Relaxed structures: BaNiS3

Superlattices of BaNiS3 and SrNiS3 were built with (0001) interfaces. Each has n planes of Ba and then n of Sr, and n was varied. Indices refer to the conventional cell of the ordered crystal (P63/mmc). Each stands free: its atoms and lattice relaxed, so the two kinds of layer share one in-plane lattice. The two pure crystals are given unstrained, in the same structure.

BaNiS3 (P63/mmc), unstable to distortion according to a learned potential, relaxed in r2SCAN+rVV10:
{"group": "P6_3/mmc", "cell": {"a": 6.563, "c": 5.693}, "sites": [["Ba", "2c", "1/3", "2/3", 0.25], ["Ni", "2a", 0, 0, 0], ["S", "6h", 0.1564, 0.3128, 0.75]]}

BaNiS3 (P63/mmc), unstable to distortion according to a learned potential, relaxed in HSE06:
{"group": "P6_3/mmc", "cell": {"a": 6.591, "c": 5.764}, "sites": [["Ba", "2c", "1/3", "2/3", 0.25], ["Ni", "2a", 0, 0, 0], ["S", "6h", 0.153, 0.306, 0.75]]}

BaSrNi2S6 (P-6m2), 1 + 1 superlattice, unstable to distortion according to a learned potential, relaxed in PBEsol:
{"group": "P-6m2", "cell": {"a": 6.345, "c": 5.692}, "sites": [["Ba", "1d", "1/3", "2/3", 0.5], ["Ni", "2i", "2/3", "1/3", 0.2512], ["S", "3j", 0.5071, 0.0142, 0], ["S", "3k", 0.3436, 0.1718, 0.5], ["Sr", "1a", 0, 0, 0]]}

BaSrNi2S6 (P-6m2), 1 + 1 superlattice, unstable to distortion according to a learned potential, relaxed in r2SCAN+rVV10:
{"group": "P-6m2", "cell": {"a": 6.467, "c": 5.683}, "sites": [["Ba", "1c", "1/3", "2/3", 0], ["Ni", "2i", "2/3", "1/3", 0.2491], ["S", "3j", 0.3479, 0.1739, 0], ["S", "3k", 0.5089, 0.0177, 0.5], ["Sr", "1b", 0, 0, 0.5]]}

BaSrNi2S6 (P-6m2), 1 + 1 superlattice, unstable to distortion according to a learned potential, relaxed in HSE06:
{"group": "P-6m2", "cell": {"a": 6.495, "c": 5.758}, "sites": [["Ba", "1d", "1/3", "2/3", 0.5], ["Ni", "2i", "2/3", "1/3", 0.2504], ["S", "3j", 0.512, 0.024, 0], ["S", "3k", 0.3558, 0.1779, 0.5], ["Sr", "1a", 0, 0, 0]]}

BaSrNi2S6 (P-3m1), 2 + 2 superlattice, unstable to distortion according to a learned potential, relaxed in PBEsol:
{"group": "P-3m1", "cell": {"a": 6.346, "c": 11.391}, "sites": [["Ba", "2d", "1/3", "2/3", 0.3713], ["Ni", "1a", 0, 0, 0], ["Ni", "1b", 0, 0, 0.5], ["Ni", "2c", 0, 0, 0.2493], ["S", "6i", 0.1601, 0.3201, 0.6263], ["S", "6i", 0.1608, 0.3216, 0.1235], ["Sr", "2d", "1/3", "2/3", 0.8808]]}

BaSrNi2S6 (P-3m1), 2 + 2 superlattice, unstable to distortion according to a learned potential, relaxed in r2SCAN+rVV10:
{"group": "P-3m1", "cell": {"a": 6.467, "c": 11.371}, "sites": [["Ba", "2d", "1/3", "2/3", 0.3724], ["Ni", "1a", 0, 0, 0], ["Ni", "1b", 0, 0, 0.5], ["Ni", "2c", 0, 0, 0.2493], ["S", "6i", 0.1582, 0.3164, 0.6264], ["S", "6i", 0.1589, 0.3178, 0.1234], ["Sr", "2d", "1/3", "2/3", 0.8799]]}

BaSrNi2S6 (P-3m1), 2 + 2 superlattice, unstable to distortion according to a learned potential, relaxed in HSE06:
{"group": "P-3m1", "cell": {"a": 6.494, "c": 11.557}, "sites": [["Ba", "2d", "1/3", "2/3", 0.3633], ["Ni", "1a", 0, 0, 0], ["Ni", "1b", 0, 0, 0.5], ["Ni", "2c", 0, 0, 0.2493], ["S", "6i", 0.1534, 0.3069, 0.6266], ["S", "6i", 0.156, 0.312, 0.1226], ["Sr", "2d", "1/3", "2/3", 0.8941]]}

SrNiS3 (P63/mmc), unstable to distortion according to a learned potential, relaxed in PBEsol:
{"group": "P6_3/mmc", "cell": {"a": 6.228, "c": 5.722}, "sites": [["Ni", "2a", 0, 0, 0], ["S", "6h", 0.1629, 0.3259, 0.75], ["Sr", "2c", "1/3", "2/3", 0.25]]}

SrNiS3 (P63/mmc), unstable to distortion according to a learned potential, relaxed in r2SCAN+rVV10:
{"group": "P6_3/mmc", "cell": {"a": 6.36, "c": 5.683}, "sites": [["Ni", "2a", 0, 0, 0], ["S", "6h", 0.1609, 0.3217, 0.75], ["Sr", "2c", "1/3", "2/3", 0.25]]}

SrNiS3 (P63/mmc), unstable to distortion according to a learned potential, relaxed in HSE06:
{"group": "P6_3/mmc", "cell": {"a": 6.391, "c": 5.761}, "sites": [["Ni", "2a", 0, 0, 0], ["S", "6h", 0.1571, 0.3142, 0.75], ["Sr", "2c", "1/3", "2/3", 0.25]]}
